Relaxed structures: BaK2S2

A uniaxial stress strained BaK2S2 along [11-20]. Positive strain is tensile. The atoms and the rest of the lattice relaxed, so that the only stress is the imposed one.

BaK2S2 (P-3m1), -0.5% uniaxial strain along [11-20], relaxed in PBEsol (GPAW):
{"group": "C2/m", "cell": {"a": 8.333, "b": 4.782, "c": 7.937, "beta": 90.01}, "sites": [["Ba", "2a", 0, 0, 0], ["K", "4i", 0.1659, 0.5, 0.6317], ["S", "4i", 0.1667, 0.5, 0.2138]]}

BaK2S2 (P-3m1), +0.5% uniaxial strain along [11-20], relaxed in PBEsol (GPAW):
{"group": "C2/m", "cell": {"a": 8.314, "b": 4.83, "c": 7.9, "beta": 90.01}, "sites": [["Ba", "2a", 0, 0, 0], ["K", "4i", 0.1674, 0.5, 0.3675], ["S", "4i", 0.1667, 0.5, 0.7864]]}

BaK2S2 (P-3m1), +1% uniaxial strain along [11-20], relaxed in PBEsol (GPAW):
{"group": "C2/m", "cell": {"a": 8.306, "b": 4.854, "c": 7.881, "beta": 90.02}, "sites": [["Ba", "2a", 0, 0, 0], ["K", "4i", 0.1681, 0.5, 0.3672], ["S", "4i", 0.1667, 0.5, 0.7865]]}

BaK2S2 (P-3m1), +1% uniaxial strain along [11-20], other dimensions held, relaxed in PBEsol (GPAW):
{"group": "C2/m", "cell": {"a": 8.324, "b": 4.854, "c": 7.919, "beta": 90.0}, "sites": [["Ba", "2a", 0, 0, 0], ["K", "4i", 0.1678, 0.5, 0.3668], ["S", "4i", 0.1667, 0.5, 0.7866]]}
